Relaxed structures: GeSb2SeTe3

In GeSb2SeTe3 at 3 GPa, every Sb atom was replaced by Sc or Bi. Each began in the structure of GeSb2SeTe3, and the atoms and the lattice relaxed at 3 GPa within its symmetry.

GeSb2SeTe3 (Imm2), at 3 GPa, relaxed in AM05 (SIESTA):
{"group": "Imm2", "cell": {"a": 5.862, "b": 5.948, "c": 11.574}, "sites": [["Ge", "2a", 0, 0, 0.0257], ["Sb", "2a", 0, 0, 0.5086], ["Sb", "2b", 0, 0.5, 0.745], ["Se", "2a", 0, 0, 0.2409], ["Te", "2a", 0, 0, 0.7533], ["Te", "2b", 0, 0.5, 0.0026], ["Te", "2b", 0, 0.5, 0.4738]]}

GeSc2SeTe3 (Imm2), at 3 GPa, relaxed in r2SCAN (VASP):
{"group": "Imm2", "cell": {"a": 5.702, "b": 5.787, "c": 11.21}, "sites": [["Ge", "2a", 0, 0, 0.0252], ["Sc", "2a", 0, 0, 0.4903], ["Sc", "2b", 0, 0.5, 0.746], ["Se", "2a", 0, 0, 0.2527], ["Te", "2a", 0, 0, 0.7445], ["Te", "2b", 0, 0.5, 0.0027], ["Te", "2b", 0, 0.5, 0.4885]]}

GeSc2SeTe3 (Imm2), at 3 GPa, relaxed in PBEsol (VASP):
{"group": "Imm2", "cell": {"a": 5.626, "b": 5.719, "c": 11.012}, "sites": [["Ge", "2a", 0, 0, 0.0203], ["Sc", "2a", 0, 0, 0.4906], ["Sc", "2b", 0, 0.5, 0.7463], ["Se", "2a", 0, 0, 0.2535], ["Te", "2a", 0, 0, 0.7478], ["Te", "2b", 0, 0.5, 0.0068], ["Te", "2b", 0, 0.5, 0.4847]]}

GeSc2SeTe3 (Imm2), at 3 GPa, relaxed in AM05 (SIESTA):
{"group": "Imm2", "cell": {"a": 5.657, "b": 5.751, "c": 11.074}, "sites": [["Ge", "2a", 0, 0, 0.0201], ["Sc", "2a", 0, 0, 0.4906], ["Sc", "2b", 0, 0.5, 0.7463], ["Se", "2a", 0, 0, 0.2549], ["Te", "2a", 0, 0, 0.7465], ["Te", "2b", 0, 0.5, 0.006], ["Te", "2b", 0, 0.5, 0.4855]]}

GeBi2SeTe3 (Imm2), at 3 GPa, relaxed in r2SCAN (VASP):
{"group": "Imm2", "cell": {"a": 5.966, "b": 6.073, "c": 11.898}, "sites": [["Bi", "2a", 0, 0, 0.5106], ["Bi", "2b", 0, 0.5, 0.7453], ["Ge", "2a", 0, 0, 0.0279], ["Se", "2a", 0, 0, 0.2335], ["Te", "2a", 0, 0, 0.7532], ["Te", "2b", 0, 0.5, 0.0012], ["Te", "2b", 0, 0.5, 0.4783]]}

GeBi2SeTe3 (Imm2), at 3 GPa, relaxed in PBEsol (VASP):
{"group": "Imm2", "cell": {"a": 5.91, "b": 6.01, "c": 11.538}, "sites": [["Bi", "2a", 0, 0, 0.5024], ["Bi", "2b", 0, 0.5, 0.7457], ["Ge", "2a", 0, 0, 0.0219], ["Se", "2a", 0, 0, 0.238], ["Te", "2a", 0, 0, 0.757], ["Te", "2b", 0, 0.5, 0.0126], ["Te", "2b", 0, 0.5, 0.4723]]}

GeBi2SeTe3 (Imm2), at 3 GPa, relaxed in AM05 (SIESTA):
{"group": "Imm2", "cell": {"a": 5.969, "b": 6.056, "c": 11.703}, "sites": [["Bi", "2a", 0, 0, 0.5069], ["Bi", "2b", 0, 0.5, 0.745], ["Ge", "2a", 0, 0, 0.024], ["Se", "2a", 0, 0, 0.238], ["Te", "2a", 0, 0, 0.7573], ["Te", "2b", 0, 0.5, 0.0074], ["Te", "2b", 0, 0.5, 0.4714]]}
